Relaxed structures: AgSbTe2

The amount of Cl in AgSbTe2 was varied, by putting it in place of one Te atom in cells of 32 and 16 atoms. In each cell the atoms and the lattice relaxed.

AgSbTe2 (Fd-3m), relaxed in optB86b-vdW (VASP):
{"group": "Fd-3m", "origin": 2, "cell": {"a": 12.141}, "sites": [["Ag", "16c", 0, 0, 0], ["Sb", "16d", 0, 0, 0.5], ["Te", "32e", 0.0049, 0.0049, 0.2451]]}

AgSbTe2 (Fd-3m), relaxed in SOGGA (VASP):
{"group": "Fd-3m", "origin": 2, "cell": {"a": 11.924}, "sites": [["Ag", "16c", 0, 0, 0], ["Sb", "16d", 0, 0, 0.5], ["Te", "32e", 0.0058, 0.0058, 0.2442]]}

AgSbTe2 (Fd-3m), relaxed in r2SCAN+D4 (our DFT code):
{"group": "Fd-3m", "origin": 2, "cell": {"a": 12.127}, "sites": [["Ag", "16c", 0, 0, 0], ["Sb", "16d", 0, 0, 0.5], ["Te", "32e", 0.0037, 0.0037, 0.2463]]}

AgSbTe2 (Fd-3m), relaxed in LDA (CP2K):
{"group": "Fd-3m", "origin": 2, "cell": {"a": 11.968}, "sites": [["Ag", "16c", 0, 0, 0], ["Sb", "16d", 0, 0, 0.5], ["Te", "32e", 0.0058, 0.0058, 0.2442]]}

Cl substituting for Te in AgSbTe2 (Fd-3m), 6.25% Cl, relaxed in r2SCAN (our DFT code) (doubtful: the k-mesh, or the interpolation on it, may be too coarse):
32
Lattice="6.0841 0 -6.0841 6.1414 0.0209 6.1414 -0.0213 -12.1052 -0.0213" pbc="T T T"
Te 4.502 -10.526 -4.538
Ag 4.559 -7.57 -4.434
Te 1.546 -10.526 -1.582
Cl 4.483 -7.71 -1.601
Te 7.544 -10.653 -1.475
Ag 4.549 -10.518 -1.535
Ag 1.65 -7.57 -1.525
Sb 7.683 -7.54 -1.519
Sb 4.583 -4.447 -1.501
Te 7.678 -4.446 -1.536
Te 4.625 -1.567 -1.459
Ag 7.636 -1.482 -1.503
Te 1.439 -7.506 1.439
Te 4.609 -10.653 1.46
Sb 1.52 -10.597 1.52
Ag 7.624 -10.583 1.54
Te 10.733 -4.596 1.518
Ag 1.536 -4.532 1.536
Te 7.603 -1.437 1.519
Te 7.697 -7.609 1.613
Sb 4.565 -7.54 1.599
Sb 7.648 -4.516 1.563
Te 4.548 -4.446 1.594
Te 1.566 -1.567 1.566
Ag 4.581 -1.482 1.552
Sb 10.696 -1.508 1.558
Te 4.509 -7.452 4.509
Sb 4.583 -10.644 4.583
Te 7.602 -4.596 4.649
Ag 4.629 -4.49 4.629
Te 4.563 -1.529 4.563
Sb 7.642 -1.508 4.612

Cl substituting for Te in AgSbTe2 (Fd-3m), 6.25% Cl, relaxed in PBEsol (our DFT code) (doubtful: the k-mesh, or the interpolation on it, may be too coarse):
32
Lattice="5.987 0 -5.987 6.0261 0.0277 6.0261 -0.0279 -11.9062 -0.0279" pbc="T T T"
Te 4.549 -4.571 -4.566
Te 4.4 -10.33 -4.437
Ag 4.471 -7.45 -4.42
Te 1.55 -10.33 -1.587
Cl 4.428 -7.544 -1.559
Ag 4.465 -10.361 -1.522
Ag 1.567 -7.45 -1.516
Sb 7.524 -7.419 -1.508
Sb 4.499 -4.399 -1.488
Te 7.576 -4.354 -1.548
Ag 7.502 -1.459 -1.486
Te 7.38 -10.489 -1.438
Te 1.421 -4.571 -1.438
Te 4.57 -1.492 -1.417
Te 4.549 -10.489 1.393
Te 1.378 -7.363 1.378
Sb 1.485 -10.421 1.485
Ag 7.484 -10.402 1.497
Sb 4.479 -7.419 1.537
Ag 1.506 -4.46 1.506
Sb 7.507 -4.438 1.52
Ag 4.501 -1.459 1.515
Sb 10.509 -1.474 1.519
Te 7.438 -1.384 1.451
Te 7.582 -7.501 1.595
Te 4.439 -4.354 1.589
Te 1.568 -1.565 1.568
Te 4.444 -1.529 4.444
Sb 4.49 -10.433 4.49
Te 4.462 -7.317 4.462
Ag 4.536 -4.413 4.536
Sb 7.506 -1.474 4.522

Cl substituting for Te in AgSbTe2 (Fd-3m), 6.25% Cl, relaxed in SOGGA (VASP) (doubtful: the k-mesh, or the interpolation on it, may be too coarse):
32
Lattice="5.9429 0 -5.9429 5.9808 0.0157 5.9808 -0.016 -11.8284 -0.016" pbc="T T T"
Te 4.531 -4.545 -4.53
Te 4.37 -10.26 -4.393
Ag 4.44 -7.398 -4.385
Te 1.55 -10.26 -1.573
Ag 4.439 -10.3 -1.504
Cl 4.399 -7.505 -1.543
Ag 1.558 -7.398 -1.503
Sb 7.469 -7.375 -1.492
Sb 4.469 -4.385 -1.474
Te 7.536 -4.326 -1.54
Ag 7.448 -1.458 -1.471
Te 7.327 -10.427 -1.416
Te 1.413 -4.545 -1.412
Te 4.543 -1.468 -1.4
Te 4.527 -10.427 1.384
Te 1.367 -7.32 1.367
Te 7.376 -1.38 1.433
Sb 1.482 -10.358 1.482
Ag 7.437 -10.34 1.494
Sb 4.451 -7.375 1.526
Ag 1.502 -4.44 1.502
Sb 7.453 -4.417 1.51
Ag 4.472 -1.458 1.505
Sb 10.435 -1.473 1.514
Te 7.534 -7.464 1.592
Te 4.403 -4.326 1.593
Te 1.568 -1.564 1.568
Te 4.408 -1.535 4.408
Sb 4.464 -10.363 4.464
Te 4.459 -7.277 4.459
Ag 4.503 -4.393 4.503
Sb 7.457 -1.473 4.492

Cl substituting for Te in AgSbTe2 (Fd-3m), 6.25% Cl, relaxed in r2SCAN+D4 (our DFT code) (doubtful: the k-mesh, or the interpolation on it, may be too coarse):
32
Lattice="6.048 0 -6.048 6.1065 0.0224 6.1065 -0.0228 -12.0454 -0.0228" pbc="T T T"
Te 4.468 -10.474 -4.506
Ag 4.53 -7.534 -4.42
Te 1.542 -10.474 -1.58
Cl 4.458 -7.668 -1.59
Te 7.495 -10.599 -1.465
Ag 4.521 -10.471 -1.527
Ag 1.628 -7.534 -1.518
Sb 7.632 -7.504 -1.509
Sb 4.554 -4.432 -1.494
Te 7.64 -4.421 -1.532
Ag 7.592 -1.474 -1.493
Te 4.601 -1.551 -1.447
Te 4.583 -10.599 1.447
Te 1.427 -7.465 1.427
Sb 1.508 -10.541 1.508
Ag 7.577 -10.528 1.529
Te 10.675 -4.578 1.51
Ag 1.525 -4.507 1.525
Ag 4.555 -1.474 1.544
Te 7.554 -1.425 1.506
Te 7.656 -7.572 1.608
Sb 4.539 -7.504 1.584
Sb 7.6 -4.491 1.552
Te 4.516 -4.421 1.592
Te 1.563 -1.561 1.563
Sb 10.635 -1.498 1.551
Te 4.494 -7.416 4.494
Te 4.532 -1.523 4.532
Sb 4.556 -10.584 4.556
Te 7.558 -4.578 4.627
Ag 4.602 -4.465 4.602
Sb 7.599 -1.498 4.587

Cl substituting for Te in AgSbTe2 (Fd-3m), 6.25% Cl, relaxed in HSE06 (our DFT code):
32
Lattice="6.0701 0 -6.0701 6.1142 0.0121 6.1142 -0.0124 -12.1324 -0.0124" pbc="T T T"
Te 4.51 -10.567 -4.504
Ag 4.542 -7.59 -4.406
Te 1.567 -10.567 -1.56
Te 7.555 -10.663 -1.489
Ag 4.554 -10.507 -1.516
Ag 1.665 -7.59 -1.528
Cl 4.539 -7.642 -1.531
Sb 7.654 -7.581 -1.531
Sb 4.575 -4.46 -1.496
Te 7.635 -4.488 -1.535
Te 4.593 -1.596 -1.478
Ag 7.615 -1.495 -1.509
Te 1.445 -7.551 1.445
Te 4.581 -10.663 1.485
Sb 1.515 -10.617 1.515
Ag 7.605 -10.624 1.535
Te 10.675 -4.606 1.515
Ag 1.525 -4.549 1.525
Sb 7.619 -4.544 1.549
Te 1.538 -1.561 1.538
Ag 4.562 -1.495 1.545
Te 7.589 -1.479 1.519
Sb 10.66 -1.513 1.547
Sb 4.539 -7.581 1.584
Te 7.652 -7.62 1.581
Te 4.535 -4.488 1.565
Te 4.476 -7.498 4.476
Sb 4.576 -10.66 4.576
Te 7.585 -4.606 4.605
Ag 4.614 -4.511 4.614
Te 4.562 -1.501 4.562
Sb 7.617 -1.513 4.59

Cl substituting for Te in AgSbTe2 (Fd-3m), 6.25% Cl, relaxed in LDA (CP2K) (doubtful: the k-mesh, or the interpolation on it, may be too coarse):
32
Lattice="5.9594 0 -5.9594 6.0008 0.0125 6.0008 -0.0129 -11.8733 -0.0129" pbc="T T T"
Te 4.387 -10.297 -4.397
Ag 4.462 -7.42 -4.375
Te 1.563 -10.297 -1.572
Cl 4.388 -7.554 -1.572
Ag 4.463 -10.321 -1.497
Ag 1.584 -7.42 -1.498
Sb 7.5 -7.406 -1.485
Sb 4.48 -4.401 -1.479
Te 7.549 -4.35 -1.549
Ag 7.473 -1.469 -1.468
Te 7.354 -10.468 -1.415
Te 4.557 -1.479 -1.403
Te 4.544 -10.468 1.395
Te 1.373 -7.346 1.373
Te 10.537 -4.549 1.449
Te 7.405 -1.389 1.446
Sb 1.486 -10.391 1.486
Ag 7.461 -10.379 1.502
Sb 4.474 -7.406 1.54
Ag 1.501 -4.455 1.501
Sb 7.476 -4.435 1.517
Ag 4.491 -1.469 1.513
Sb 10.471 -1.479 1.524
Te 7.566 -7.49 1.606
Te 4.41 -4.35 1.59
Te 1.575 -1.567 1.575
Te 4.427 -1.545 4.427
Sb 4.484 -10.411 4.484
Te 4.477 -7.316 4.477
Ag 4.509 -4.421 4.509
Sb 7.484 -1.479 4.512
Te 7.409 -4.549 4.578

Cl substituting for Te in AgSbTe2 (Fd-3m), 12.5% Cl, relaxed in r2SCAN (our DFT code) (doubtful: the k-mesh, or the interpolation on it, may be too coarse):
{"group": "R3m", "cell": {"a": 8.538, "c": 21.353}, "sites": [["Ag", "3a", 0, 0, 0.3753], ["Ag", "9b", 0.0128, 0.5064, 0.8712], ["Cl", "3a", 0, 0, 0.1304], ["Sb", "3a", 0, 0, 0.8756], ["Sb", "9b", 0.0034, 0.5017, 0.3748], ["Te", "3a", 0, 0, 0.6305], ["Te", "9b", 0.0121, 0.506, 0.128], ["Te", "9b", 0.174, 0.3481, 0.9555]]}

Cl substituting for Te in AgSbTe2 (Fd-3m), 12.5% Cl, relaxed in PBEsol (our DFT code) (doubtful: the k-mesh, or the interpolation on it, may be too coarse):
{"group": "R3m", "cell": {"a": 8.383, "c": 21.061}, "sites": [["Ag", "3a", 0, 0, 0.3751], ["Ag", "9b", 0.008, 0.504, 0.8723], ["Cl", "3a", 0, 0, 0.1309], ["Sb", "3a", 0, 0, 0.8752], ["Sb", "9b", 0.1667, 0.3333, 0.7082], ["Te", "3a", 0, 0, 0.6279], ["Te", "9b", 0.0171, 0.5086, 0.1283], ["Te", "9b", 0.1766, 0.3532, 0.9549]]}

Cl substituting for Te in AgSbTe2 (Fd-3m), 12.5% Cl, relaxed in optB86b-vdW (VASP):
{"group": "R3m", "cell": {"a": 8.491, "c": 21.278}, "sites": [["Ag", "3a", 0, 0, 0.3753], ["Ag", "9b", 0.009, 0.5045, 0.8722], ["Cl", "3a", 0, 0, 0.1289], ["Sb", "3a", 0, 0, 0.8754], ["Sb", "9b", 0.0008, 0.5004, 0.375], ["Te", "3a", 0, 0, 0.6288], ["Te", "9b", 0.0158, 0.5079, 0.1283], ["Te", "9b", 0.1759, 0.3518, 0.9551]]}

Cl substituting for Te in AgSbTe2 (Fd-3m), 12.5% Cl, relaxed in SOGGA (VASP) (doubtful: the k-mesh, or the interpolation on it, may be too coarse):
{"group": "R3m", "cell": {"a": 8.313, "c": 20.999}, "sites": [["Ag", "3a", 0, 0, 0.3751], ["Ag", "9b", 0.007, 0.5035, 0.8724], ["Cl", "3a", 0, 0, 0.1321], ["Sb", "3a", 0, 0, 0.8751], ["Sb", "9b", 0.1674, 0.3348, 0.7083], ["Te", "3a", 0, 0, 0.627], ["Te", "9b", 0.018, 0.509, 0.1282], ["Te", "9b", 0.1771, 0.3543, 0.9548]]}

Cl substituting for Te in AgSbTe2 (Fd-3m), 12.5% Cl, relaxed in r2SCAN+D4 (our DFT code) (doubtful: the k-mesh, or the interpolation on it, may be too coarse):
{"group": "R3m", "cell": {"a": 8.491, "c": 21.229}, "sites": [["Ag", "3a", 0, 0, 0.3753], ["Ag", "9b", 0.0116, 0.5058, 0.8714], ["Cl", "3a", 0, 0, 0.1309], ["Sb", "3a", 0, 0, 0.8754], ["Sb", "9b", 0.0026, 0.5013, 0.3748], ["Te", "3a", 0, 0, 0.6298], ["Te", "9b", 0.013, 0.5065, 0.128], ["Te", "9b", 0.1744, 0.3488, 0.9554]]}

Cl substituting for Te in AgSbTe2 (Fd-3m), 12.5% Cl, relaxed in HSE06 (VASP):
{"group": "R3m", "cell": {"a": 8.533, "c": 21.398}, "sites": [["Ag", "3a", 0, 0, 0.3755], ["Ag", "9b", 0.0162, 0.5081, 0.8705], ["Cl", "3a", 0, 0, 0.1272], ["Sb", "3a", 0, 0, 0.8765], ["Sb", "9b", 0.0036, 0.5018, 0.3755], ["Te", "3a", 0, 0, 0.6335], ["Te", "9b", 0.0067, 0.5034, 0.1269], ["Te", "9b", 0.1722, 0.3443, 0.9561]]}

Cl substituting for Te in AgSbTe2 (Fd-3m), 12.5% Cl, relaxed in LDA (CP2K) (doubtful: the k-mesh, or the interpolation on it, may be too coarse):
{"group": "R3m", "cell": {"a": 8.364, "c": 20.949}, "sites": [["Ag", "3a", 0, 0, 0.3752], ["Ag", "9b", 0.0098, 0.5049, 0.8717], ["Cl", "3a", 0, 0, 0.1329], ["Sb", "3a", 0, 0, 0.8752], ["Sb", "9b", 0.0001, 0.5001, 0.3748], ["Te", "3a", 0, 0, 0.627], ["Te", "9b", 0.0185, 0.5092, 0.1285], ["Te", "9b", 0.177, 0.3539, 0.9549]]}
